Relaxed structures: Ga2Al2As2PSb

In Ga2Al2As2PSb, every Al atom was replaced by B or In. Each began in the structure of Ga2Al2As2PSb, and the atoms and the lattice relaxed within its symmetry.

Ga2Al2As2PSb (P2), relaxed in r2SCAN (our DFT code):
{"group": "P2", "cell": {"a": 5.741, "b": 5.741, "c": 5.747, "beta": 90.03}, "sites": [["Al", "2e", 0.2552, 0.0136, 0.7345], ["As", "1c", 0.5, 0.2477, 0], ["As", "1d", 0.5, 0.7481, 0.5], ["Ga", "2e", 0.253, 0.4874, 0.2606], ["P", "1b", 0, 0.2503, 0.5], ["Sb", "1a", 0, 0.752, 0]]}

Ga2Al2As2PSb (P2), relaxed in optPBE-vdW (VASP):
{"group": "P2", "cell": {"a": 5.821, "b": 5.821, "c": 5.829, "beta": 90.13}, "sites": [["Al", "2e", 0.2543, 0.0138, 0.7339], ["As", "1c", 0.5, 0.246, 0], ["As", "1d", 0.5, 0.75, 0.5], ["Ga", "2e", 0.2524, 0.4871, 0.2603], ["P", "1b", 0, 0.2487, 0.5], ["Sb", "1a", 0, 0.7534, 0]]}

Ga2Al2As2PSb (P2), relaxed in TPSSh (VASP):
{"group": "P2", "cell": {"a": 5.753, "b": 5.752, "c": 5.759, "beta": 90.09}, "sites": [["Al", "2e", 0.2552, 0.0138, 0.735], ["As", "1c", 0.5, 0.2485, 0], ["As", "1d", 0.5, 0.7489, 0.5], ["Ga", "2e", 0.2523, 0.4871, 0.2616], ["P", "1b", 0, 0.2493, 0.5], ["Sb", "1a", 0, 0.7516, 0]]}

Ga2B2As2PSb (P2), relaxed in PBEsol (our DFT code):
{"group": "P2", "cell": {"a": 5.187, "b": 5.425, "c": 5.207, "beta": 90.98}, "sites": [["As", "1c", 0.5, 0.2169, 0], ["As", "1d", 0.5, 0.7963, 0.5], ["B", "2e", 0.2509, 0.0124, 0.735], ["Ga", "2e", 0.2551, 0.4834, 0.2677], ["P", "1b", 0, 0.2107, 0.5], ["Sb", "1a", 0, 0.7844, 0]]}

Ga2B2As2PSb (P2), relaxed in optPBE-vdW (VASP):
{"group": "P2", "cell": {"a": 5.284, "b": 5.514, "c": 5.304, "beta": 90.83}, "sites": [["As", "1c", 0.5, 0.2172, 0], ["As", "1d", 0.5, 0.7944, 0.5], ["B", "2e", 0.2493, 0.0123, 0.7339], ["Ga", "2e", 0.2544, 0.4841, 0.2659], ["P", "1b", 0, 0.2117, 0.5], ["Sb", "1a", 0, 0.7839, 0]]}

Ga2B2As2PSb (P2), relaxed in r2SCAN+SOC (our DFT code):
{"group": "P2", "cell": {"a": 5.221, "b": 5.431, "c": 5.238, "beta": 90.73}, "sites": [["As", "1c", 0.5, 0.2185, 0], ["As", "1d", 0.5, 0.793, 0.5], ["B", "2e", 0.2509, 0.0118, 0.7354], ["Ga", "2e", 0.2547, 0.4845, 0.2663], ["P", "1b", 0, 0.213, 0.5], ["Sb", "1a", 0, 0.7829, 0]]}

Ga2B2As2PSb (P2), relaxed in HSE06 (our DFT code):
{"group": "P2", "cell": {"a": 5.219, "b": 5.427, "c": 5.232, "beta": 90.68}, "sites": [["As", "1c", 0.5, 0.2173, 0], ["As", "1d", 0.5, 0.7928, 0.5], ["B", "2e", 0.2514, 0.0119, 0.7353], ["Ga", "2e", 0.2541, 0.485, 0.2659], ["P", "1b", 0, 0.2116, 0.5], ["Sb", "1a", 0, 0.7846, 0]]}

Ga2B2As2PSb (P2), relaxed in TPSSh (VASP):
{"group": "P2", "cell": {"a": 5.223, "b": 5.441, "c": 5.241, "beta": 90.82}, "sites": [["As", "1c", 0.5, 0.2175, 0], ["As", "1d", 0.5, 0.7939, 0.5], ["B", "2e", 0.2502, 0.0121, 0.7348], ["Ga", "2e", 0.255, 0.4843, 0.2661], ["P", "1b", 0, 0.2125, 0.5], ["Sb", "1a", 0, 0.7831, 0]]}

Ga2B2As2PSb (P2), relaxed in LDA (CP2K):
{"group": "P2", "cell": {"a": 5.157, "b": 5.383, "c": 5.176, "beta": 90.91}, "sites": [["As", "1c", 0.5, 0.2165, 0], ["As", "1d", 0.5, 0.7958, 0.5], ["B", "2e", 0.25, 0.0123, 0.7351], ["Ga", "2e", 0.2554, 0.484, 0.267], ["P", "1b", 0, 0.2116, 0.5], ["Sb", "1a", 0, 0.7835, 0]]}

Ga2In2As2PSb (P2), relaxed in PBEsol (our DFT code):
{"group": "P2", "cell": {"a": 5.91, "b": 5.969, "c": 5.92, "beta": 90.51}, "sites": [["As", "1c", 0.5, 0.7313, 0], ["As", "1d", 0.5, 0.271, 0.5], ["Ga", "2e", 0.2532, 0.5115, 0.736], ["In", "2e", 0.2539, 0.9861, 0.2617], ["P", "1b", 0, 0.732, 0.5], ["Sb", "1a", 0, 0.2704, 0]]}

Ga2In2As2PSb (P2), relaxed in optPBE-vdW (VASP):
{"group": "P2", "cell": {"a": 6.03, "b": 6.093, "c": 6.042, "beta": 90.45}, "sites": [["As", "1c", 0.5, 0.7313, 0], ["As", "1d", 0.5, 0.2707, 0.5], ["Ga", "2e", 0.2522, 0.5114, 0.7359], ["In", "2e", 0.2538, 0.9864, 0.2612], ["P", "1b", 0, 0.7326, 0.5], ["Sb", "1a", 0, 0.2697, 0]]}

Ga2In2As2PSb (P2), relaxed in r2SCAN+SOC (our DFT code):
{"group": "P2", "cell": {"a": 5.929, "b": 5.989, "c": 5.937, "beta": 90.43}, "sites": [["As", "1c", 0.5, 0.7314, 0], ["As", "1d", 0.5, 0.2716, 0.5], ["Ga", "2e", 0.2532, 0.5113, 0.7366], ["In", "2e", 0.2542, 0.9866, 0.2618], ["P", "1b", 0, 0.7316, 0.5], ["Sb", "1a", 0, 0.2697, 0]]}

Ga2In2As2PSb (P2), relaxed in HSE06 (our DFT code):
{"group": "P2", "cell": {"a": 5.936, "b": 5.99, "c": 5.943, "beta": 90.44}, "sites": [["As", "1c", 0.5, 0.732, 0], ["As", "1d", 0.5, 0.2702, 0.5], ["Ga", "2e", 0.2532, 0.5112, 0.7366], ["In", "2e", 0.2537, 0.9867, 0.2614], ["P", "1b", 0, 0.7324, 0.5], ["Sb", "1a", 0, 0.2695, 0]]}

Ga2In2As2PSb (P2), relaxed in TPSSh (VASP) (doubtful: the run may have ended in a false, metastable or unconverged electronic or spin state):
{"group": "P2", "cell": {"a": 5.941, "b": 6.002, "c": 5.945, "beta": 90.83}, "sites": [["As", "1c", 0.5, 0.7316, 0], ["As", "1d", 0.5, 0.2718, 0.5], ["Ga", "2e", 0.2538, 0.5112, 0.7358], ["In", "2e", 0.2541, 0.9856, 0.2617], ["P", "1b", 0, 0.7317, 0.5], ["Sb", "1a", 0, 0.2712, 0]]}

Ga2In2As2PSb (P2), relaxed in LDA (CP2K):
{"group": "P2", "cell": {"a": 5.869, "b": 5.926, "c": 5.877, "beta": 90.47}, "sites": [["As", "1c", 0.5, 0.7311, 0], ["As", "1d", 0.5, 0.2712, 0.5], ["Ga", "2e", 0.2526, 0.5113, 0.7364], ["In", "2e", 0.2541, 0.9866, 0.2615], ["P", "1b", 0, 0.7321, 0.5], ["Sb", "1a", 0, 0.2699, 0]]}
